Relaxed structures: C4H4O2

Hydrostatic pressure was applied to C4H4O2. The atoms and the lattice relaxed at each pressure.

C4H4O2 (P21), relaxed in HSE06+D3 (VASP):
{"group": "P2_1", "cell": {"a": 3.857, "b": 7.068, "c": 7.631, "beta": 101.29}, "sites": [["C", "2a", 0.0736, 0.2988, 0.9134], ["C", "2a", 0.1776, 0.4531, 0.8118], ["C", "2a", 0.2648, 0.5813, 0.7262], ["C", "2a", 0.3695, 0.7269, 0.6176], ["H", "2a", 0.0296, 0.8498, 0.972], ["H", "2a", 0.1292, 0.7149, 0.1723], ["H", "2a", 0.2989, 0.2067, 0.9625], ["H", "2a", 0.4181, 0.9983, 0.6008], ["O", "2a", 0.3396, 0.8983, 0.6787], ["O", "2a", 0.4793, 0.6939, 0.4799]]}

C4H4O2 (P21), relaxed in rVV10 (our DFT code):
{"group": "P2_1", "cell": {"a": 3.722, "b": 7.118, "c": 7.592, "beta": 101.63}, "sites": [["C", "2a", 0.0633, 0.2973, 0.9152], ["C", "2a", 0.17, 0.4516, 0.8128], ["C", "2a", 0.2598, 0.5812, 0.727], ["C", "2a", 0.3652, 0.7279, 0.6188], ["H", "2a", 0.0438, 0.8479, 0.9687], ["H", "2a", 0.1485, 0.7128, 0.1715], ["H", "2a", 0.2987, 0.2051, 0.9656], ["H", "2a", 0.414, 0.9995, 0.6029], ["O", "2a", 0.3317, 0.9001, 0.6831], ["O", "2a", 0.4797, 0.6987, 0.4783]]}

C4H4O2 (P21), relaxed in r2SCAN+D3(BJ) (our DFT code):
{"group": "P2_1", "cell": {"a": 3.708, "b": 7.021, "c": 7.66, "beta": 101.88}, "sites": [["C", "2a", 0.0609, 0.2982, 0.9157], ["C", "2a", 0.1668, 0.4516, 0.8123], ["C", "2a", 0.2568, 0.5803, 0.726], ["C", "2a", 0.3629, 0.7273, 0.6181], ["H", "2a", 0.0485, 0.8516, 0.972], ["H", "2a", 0.1479, 0.7108, 0.169], ["H", "2a", 0.2973, 0.2074, 0.9684], ["H", "2a", 0.4165, 0.9986, 0.6012], ["O", "2a", 0.334, 0.9002, 0.6806], ["O", "2a", 0.473, 0.6962, 0.48]]}

C4H4O2 (P21), at 0.5 GPa, relaxed in HSE06+D3 (VASP):
{"group": "P2_1", "cell": {"a": 3.761, "b": 6.987, "c": 7.585, "beta": 101.63}, "sites": [["C", "2a", 0.0704, 0.2958, 0.9161], ["C", "2a", 0.1735, 0.4511, 0.8125], ["C", "2a", 0.2605, 0.5807, 0.7258], ["C", "2a", 0.3656, 0.7293, 0.6177], ["H", "2a", 0.0351, 0.8485, 0.9693], ["H", "2a", 0.1367, 0.7092, 0.1694], ["H", "2a", 0.3034, 0.2041, 0.9668], ["H", "2a", 0.415, 0.0036, 0.6025], ["O", "2a", 0.3343, 0.9019, 0.6805], ["O", "2a", 0.4775, 0.698, 0.479]]}

C4H4O2 (P21), at 0.5 GPa, relaxed in rVV10 (our DFT code):
{"group": "P2_1", "cell": {"a": 3.653, "b": 7.024, "c": 7.561, "beta": 102.08}, "sites": [["C", "2a", 0.062, 0.294, 0.9174], ["C", "2a", 0.1668, 0.4494, 0.813], ["C", "2a", 0.2563, 0.5805, 0.7263], ["C", "2a", 0.361, 0.7305, 0.6189], ["H", "2a", 0.0462, 0.8466, 0.9666], ["H", "2a", 0.1536, 0.7067, 0.1688], ["H", "2a", 0.3038, 0.2018, 0.9694], ["H", "2a", 0.4099, 0.0053, 0.6044], ["O", "2a", 0.3255, 0.9042, 0.6845], ["O", "2a", 0.4775, 0.7031, 0.4779]]}

C4H4O2 (P21), at 0.5 GPa, relaxed in r2SCAN+D3(BJ) (our DFT code):
{"group": "P2_1", "cell": {"a": 3.638, "b": 6.926, "c": 7.608, "beta": 102.37}, "sites": [["C", "2a", 0.0567, 0.2952, 0.9184], ["C", "2a", 0.1618, 0.4493, 0.8128], ["C", "2a", 0.2522, 0.5793, 0.7253], ["C", "2a", 0.3582, 0.7296, 0.6181], ["H", "2a", 0.0538, 0.8509, 0.9692], ["H", "2a", 0.1562, 0.7051, 0.166], ["H", "2a", 0.2992, 0.2041, 0.9732], ["H", "2a", 0.4127, 0.0042, 0.6028], ["O", "2a", 0.3276, 0.904, 0.6821], ["O", "2a", 0.4706, 0.7003, 0.4792]]}

C4H4O2 (P21), at 1 GPa, relaxed in HSE06+D3 (VASP):
{"group": "P2_1", "cell": {"a": 3.695, "b": 6.926, "c": 7.552, "beta": 101.98}, "sites": [["C", "2a", 0.0682, 0.2937, 0.9179], ["C", "2a", 0.1704, 0.4496, 0.8128], ["C", "2a", 0.2574, 0.5802, 0.7254], ["C", "2a", 0.3623, 0.731, 0.6176], ["H", "2a", 0.0387, 0.8477, 0.9674], ["H", "2a", 0.142, 0.705, 0.1674], ["H", "2a", 0.3069, 0.2022, 0.97], ["H", "2a", 0.4125, 0.0074, 0.6035], ["O", "2a", 0.3298, 0.9045, 0.6814], ["O", "2a", 0.4757, 0.7008, 0.4782]]}

C4H4O2 (P21), at 1 GPa, relaxed in rVV10 (our DFT code):
{"group": "P2_1", "cell": {"a": 3.605, "b": 6.942, "c": 7.535, "beta": 102.48}, "sites": [["C", "2a", 0.0592, 0.2915, 0.9196], ["C", "2a", 0.1628, 0.4474, 0.8131], ["C", "2a", 0.252, 0.5797, 0.7254], ["C", "2a", 0.3569, 0.7323, 0.6188], ["H", "2a", 0.0496, 0.8463, 0.9647], ["H", "2a", 0.159, 0.7016, 0.1659], ["H", "2a", 0.3058, 0.1993, 0.9732], ["H", "2a", 0.4078, 0.0099, 0.6058], ["O", "2a", 0.3212, 0.9075, 0.6858], ["O", "2a", 0.4743, 0.7064, 0.4772]]}

C4H4O2 (P21), at 1 GPa, relaxed in r2SCAN+D3(BJ) (our DFT code):
{"group": "P2_1", "cell": {"a": 3.587, "b": 6.846, "c": 7.573, "beta": 102.8}, "sites": [["C", "2a", 0.0547, 0.2925, 0.9204], ["C", "2a", 0.1587, 0.4474, 0.8129], ["C", "2a", 0.2489, 0.5786, 0.7247], ["C", "2a", 0.3546, 0.7316, 0.6182], ["H", "2a", 0.0563, 0.85, 0.9672], ["H", "2a", 0.1614, 0.7002, 0.1637], ["H", "2a", 0.3019, 0.2013, 0.9765], ["H", "2a", 0.41, 0.0091, 0.6041], ["O", "2a", 0.323, 0.9075, 0.6834], ["O", "2a", 0.4682, 0.7039, 0.4785]]}

C4H4O2 (P21), at 1.5 GPa, relaxed in HSE06+D3 (VASP):
{"group": "P2_1", "cell": {"a": 3.643, "b": 6.865, "c": 7.519, "beta": 102.31}, "sites": [["C", "2a", 0.0675, 0.2913, 0.9194], ["C", "2a", 0.1685, 0.4481, 0.813], ["C", "2a", 0.2552, 0.5799, 0.7251], ["C", "2a", 0.3599, 0.7329, 0.6178], ["H", "2a", 0.0391, 0.8463, 0.9654], ["H", "2a", 0.1463, 0.7012, 0.1657], ["H", "2a", 0.3106, 0.1995, 0.9719], ["H", "2a", 0.4108, 0.0115, 0.6045], ["O", "2a", 0.3266, 0.9074, 0.6825], ["O", "2a", 0.4743, 0.7039, 0.4776]]}

C4H4O2 (P21), at 1.5 GPa, relaxed in rVV10 (our DFT code):
{"group": "P2_1", "cell": {"a": 3.564, "b": 6.871, "c": 7.517, "beta": 102.85}, "sites": [["C", "2a", 0.0575, 0.2894, 0.9213], ["C", "2a", 0.1601, 0.4458, 0.8131], ["C", "2a", 0.2494, 0.5789, 0.7248], ["C", "2a", 0.3539, 0.7339, 0.6189], ["H", "2a", 0.0506, 0.846, 0.963], ["H", "2a", 0.1641, 0.6977, 0.1636], ["H", "2a", 0.3078, 0.1967, 0.9758], ["H", "2a", 0.4056, 0.014, 0.6069], ["O", "2a", 0.3174, 0.9104, 0.6868], ["O", "2a", 0.4723, 0.7094, 0.477]]}

C4H4O2 (P21), at 1.5 GPa, relaxed in r2SCAN+D3(BJ) (our DFT code):
{"group": "P2_1", "cell": {"a": 3.546, "b": 6.781, "c": 7.542, "beta": 103.13}, "sites": [["C", "2a", 0.0527, 0.2903, 0.922], ["C", "2a", 0.1559, 0.4457, 0.813], ["C", "2a", 0.2462, 0.5779, 0.7242], ["C", "2a", 0.3517, 0.7334, 0.6182], ["H", "2a", 0.0581, 0.8494, 0.9655], ["H", "2a", 0.1665, 0.6963, 0.1617], ["H", "2a", 0.3037, 0.1986, 0.979], ["H", "2a", 0.4074, 0.0132, 0.6052], ["O", "2a", 0.3189, 0.9104, 0.6844], ["O", "2a", 0.4666, 0.707, 0.478]]}

C4H4O2 (P21), at 2 GPa, relaxed in HSE06+D3 (VASP):
{"group": "P2_1", "cell": {"a": 3.6, "b": 6.809, "c": 7.491, "beta": 102.61}, "sites": [["C", "2a", 0.064, 0.2896, 0.9211], ["C", "2a", 0.1648, 0.4467, 0.8131], ["C", "2a", 0.2521, 0.5792, 0.7246], ["C", "2a", 0.3571, 0.7341, 0.6178], ["H", "2a", 0.0438, 0.8464, 0.9641], ["H", "2a", 0.152, 0.6977, 0.1638], ["H", "2a", 0.311, 0.1979, 0.9752], ["H", "2a", 0.4094, 0.0146, 0.6057], ["O", "2a", 0.3236, 0.9096, 0.6837], ["O", "2a", 0.4726, 0.7063, 0.4771]]}

C4H4O2 (P21), at 2 GPa, relaxed in rVV10 (our DFT code):
{"group": "P2_1", "cell": {"a": 3.53, "b": 6.807, "c": 7.5, "beta": 103.17}, "sites": [["C", "2a", 0.0554, 0.2875, 0.9228], ["C", "2a", 0.1571, 0.4442, 0.813], ["C", "2a", 0.2466, 0.5781, 0.7241], ["C", "2a", 0.351, 0.7353, 0.6189], ["H", "2a", 0.0526, 0.846, 0.9617], ["H", "2a", 0.1686, 0.6939, 0.1614], ["H", "2a", 0.3091, 0.1946, 0.9784], ["H", "2a", 0.4041, 0.0175, 0.6079], ["O", "2a", 0.3144, 0.9129, 0.6877], ["O", "2a", 0.4698, 0.712, 0.4765]]}

C4H4O2 (P21), at 2 GPa, relaxed in r2SCAN+D3(BJ) (our DFT code):
{"group": "P2_1", "cell": {"a": 3.512, "b": 6.723, "c": 7.515, "beta": 103.43}, "sites": [["C", "2a", 0.0509, 0.2884, 0.9234], ["C", "2a", 0.1535, 0.4442, 0.8131], ["C", "2a", 0.244, 0.5773, 0.7237], ["C", "2a", 0.3493, 0.7348, 0.6182], ["H", "2a", 0.0598, 0.849, 0.964], ["H", "2a", 0.1708, 0.6929, 0.16], ["H", "2a", 0.3051, 0.1964, 0.9814], ["H", "2a", 0.4055, 0.0167, 0.606], ["O", "2a", 0.3156, 0.9128, 0.6853], ["O", "2a", 0.4652, 0.7096, 0.4776]]}
